Relaxed structures: Ca2LaCu

Films of Ca2LaCu with (110) faces were cut to different thicknesses. Each has the bulk's composition, and bare surfaces. The in-plane lattice was held at the bulk's, and all atoms relaxed.

The (110) surface of Ca2LaCu (P4mm), 5.1 Å film, relaxed in r2SCAN:
8
Lattice="9.7188 0 0 0 5.1674 0 0 0 15.5439" pbc="T T F"
Ca 0.038 2.584 6.444
Ca 3.136 0 6.459
La 6.152 2.584 6.463
Cu 7.863 0 6.92
Cu 7.863 2.584 8.624
Ca 0.038 0 9.1
La 6.152 0 9.081
Ca 3.136 2.584 9.085

The (110) surface of Ca2LaCu (P4mm), 5.1 Å film, relaxed in PBEsol:
8
Lattice="9.4221 0 0 0 5.0875 0 0 0 15.5439" pbc="T T F"
Ca 0.057 2.544 6.448
Ca 3.054 0 6.474
La 5.938 2.544 6.469
Cu 7.614 0 6.922
Cu 7.614 2.544 8.622
Ca 0.057 0 9.096
La 5.938 0 9.075
Ca 3.054 2.544 9.07

The (110) surface of Ca2LaCu (P4mm), 7.6 Å film, relaxed in r2SCAN:
12
Lattice="9.7188 0 0 0 5.1674 0 0 0 18.0878" pbc="T T F"
Ca 3.125 0 6.321
Ca 0.01 2.584 6.466
La 6.231 2.584 6.614
Cu 7.88 0 6.717
La 6.123 0 9.044
Ca 9.701 0 9.044
Ca 3.056 2.584 9.044
Cu 7.916 2.584 9.044
Cu 7.88 0 11.37
La 6.231 2.584 11.474
Ca 0.01 2.584 11.622
Ca 3.125 0 11.767

The (110) surface of Ca2LaCu (P4mm), 7.6 Å film, relaxed in PBEsol:
12
Lattice="9.4221 0 0 0 5.0875 0 0 0 18.0878" pbc="T T F"
Ca 3.081 0 6.318
Ca 0.029 2.544 6.449
Cu 7.623 0 6.765
La 6.034 2.544 6.789
La 5.736 0 9.044
Ca 9.416 0 9.044
Ca 2.904 2.544 9.044
Cu 7.824 2.544 9.044
Cu 7.623 0 11.323
La 6.034 2.544 11.299
Ca 0.029 2.544 11.639
Ca 3.081 0 11.77

The (110) surface of Ca2LaCu (P4mm), 10.2 Å film, relaxed in r2SCAN:
16
Lattice="9.7188 0 0 0 5.1674 0 0 0 20.6317" pbc="T T F"
Ca 3.145 0 6.29
Ca 0.02 2.584 6.438
La 6.241 2.584 6.471
Cu 7.872 0 6.771
Cu 7.873 2.584 8.827
Ca 3.083 2.584 8.953
La 6.169 0 9.073
Ca 9.693 0 9.055
La 6.169 2.584 11.559
Ca 9.693 2.584 11.577
Ca 3.083 0 11.678
Cu 7.873 0 11.804
Cu 7.872 2.584 13.861
Ca 0.02 0 14.193
La 6.241 0 14.161
Ca 3.145 2.584 14.342

The (110) surface of Ca2LaCu (P4mm), 10.2 Å film, relaxed in PBEsol:
16
Lattice="9.4221 0 0 0 5.0875 0 0 0 20.6317" pbc="T T F"
Ca 3.083 0 6.352
Ca 0.034 2.544 6.457
La 6.019 2.544 6.554
Cu 7.607 0 6.833
Cu 7.669 2.544 8.847
Ca 2.983 2.544 8.965
La 5.933 0 9.14
Ca 9.421 0 9.066
La 5.933 2.544 11.492
Ca 9.421 2.544 11.566
Ca 2.983 0 11.667
Cu 7.669 0 11.785
Cu 7.607 2.544 13.799
La 6.019 0 14.078
Ca 0.034 0 14.175
Ca 3.083 2.544 14.279
